Relaxed structures: Ba3PtO4

One point defect at a time was put into Ba3PtO4: Ba vacancy (4-fold site); Pt vacancy. The perfect cell has 32 atoms. Its lattice was held, and the atoms relaxed.

Ba3PtO4 (I4/mmm), relaxed in r2SCAN (VASP):
{"group": "I4/mmm", "cell": {"a": 6.404, "c": 7.106}, "sites": [["Ba", "2a", 0, 0, 0], ["Ba", "4d", 0, 0.5, 0.25], ["O", "8h", 0.2261, 0.2261, 0.5], ["Pt", "2b", 0, 0, 0.5]]}

A neutral Ba vacancy (4-fold site) in Ba3PtO4 (I4/mmm), 32-atom cell, spin-polarized, relaxed in r2SCAN (VASP):
{"group": "I4/mmm", "cell": {"a": 9.057, "c": 14.213}, "sites": [["Ba", "2b", 0, 0, 0.5], ["Ba", "4d", 0, 0.5, 0.25], ["Ba", "16m", 0.231, 0.231, 0.1215], ["O", "8i", 0, 0.2776, 0], ["O", "8j", 0, 0.279, 0.5], ["O", "16n", 0, 0.2242, 0.2509], ["Pt", "4c", 0, 0.5, 0], ["Pt", "4e", 0, 0, 0.2533]]}

A neutral Ba vacancy (4-fold site) in Ba3PtO4 (I4/mmm), 32-atom cell, spin-polarized, relaxed in PBEsol (VASP):
{"group": "I4/mmm", "cell": {"a": 8.967, "c": 14.042}, "sites": [["Ba", "2b", 0, 0, 0.5], ["Ba", "4d", 0, 0.5, 0.25], ["Ba", "16m", 0.2315, 0.2315, 0.1209], ["O", "8i", 0, 0.2762, 0], ["O", "8j", 0, 0.2776, 0.5], ["O", "16n", 0, 0.2242, 0.2514], ["Pt", "4c", 0, 0.5, 0], ["Pt", "4e", 0, 0, 0.2541]]}

A neutral Pt vacancy in Ba3PtO4 (I4/mmm), 32-atom cell, spin-polarized, relaxed in r2SCAN (VASP):
31
Lattice="6.4042 -6.4042 0 6.4042 6.4042 0 -6.4042 0 7.1064" pbc="T T T"
Pt 3.189 -3.197 0.028
O 4.609 -4.617 0.11
O 1.769 -1.776 0.11
Ba 6.543 -2.973 1.668
Ba 9.369 -0.147 1.668
Ba 3.413 0.157 1.668
Ba 6.24 2.984 1.668
Ba -0.013 0.005 2.27
Ba 3.189 -3.197 3.215
O 1.605 1.62 3.219
O 4.773 4.795 3.219
O 4.968 -1.417 3.473
O 7.813 -1.417 3.523
Pt 6.391 0.005 3.484
O 4.97 1.428 3.523
O 7.814 1.428 3.473
O 1.47 -1.481 3.933
O -1.496 1.491 3.933
Ba 3.189 3.208 4.029
Ba 0.108 -3.49 5.35
Ba 3.483 -0.115 5.35
Ba -3.509 0.125 5.35
Ba -0.134 3.501 5.35
Ba -0.013 0.005 5.834
O -1.767 -1.749 6.974
O 1.74 1.76 6.974
O 1.761 -4.625 7.054
Pt 3.189 -3.197 7.057
O 4.617 -1.768 7.054
O 1.742 -1.749 7.077
O -1.768 1.76 7.077

A neutral Pt vacancy in Ba3PtO4 (I4/mmm), 32-atom cell, spin-polarized, relaxed in PBEsol (VASP):
31
Lattice="6.3406 -6.3406 0 6.3406 6.3406 0 -6.3406 0 7.021" pbc="T T T"
Pt 3.157 -3.165 0.041
O 4.568 -4.575 0.114
O 1.746 -1.754 0.114
Ba 6.486 -2.958 1.648
Ba 9.292 -0.152 1.649
Ba 3.363 0.163 1.649
Ba 6.169 2.969 1.648
Ba -0.013 0.005 2.264
O 1.604 1.627 3.137
O 4.711 4.725 3.137
Ba 3.157 -3.165 3.19
O 4.917 -1.407 3.426
Pt 6.328 0.005 3.437
O 7.739 1.417 3.426
O 7.74 -1.405 3.481
O 4.916 1.416 3.481
O 1.449 -1.451 3.899
O -1.475 1.462 3.899
Ba 3.157 3.176 4.005
Ba 0.102 -3.446 5.281
Ba 3.439 -0.111 5.282
Ba -3.465 0.121 5.282
Ba -0.128 3.457 5.281
Ba -0.013 0.005 5.837
O 1.74 -4.582 6.95
O -1.744 -1.725 6.889
O 4.575 -1.748 6.95
O 1.718 1.736 6.889
Pt 3.157 -3.165 6.957
O 1.721 -1.729 6.986
O -1.747 1.739 6.986
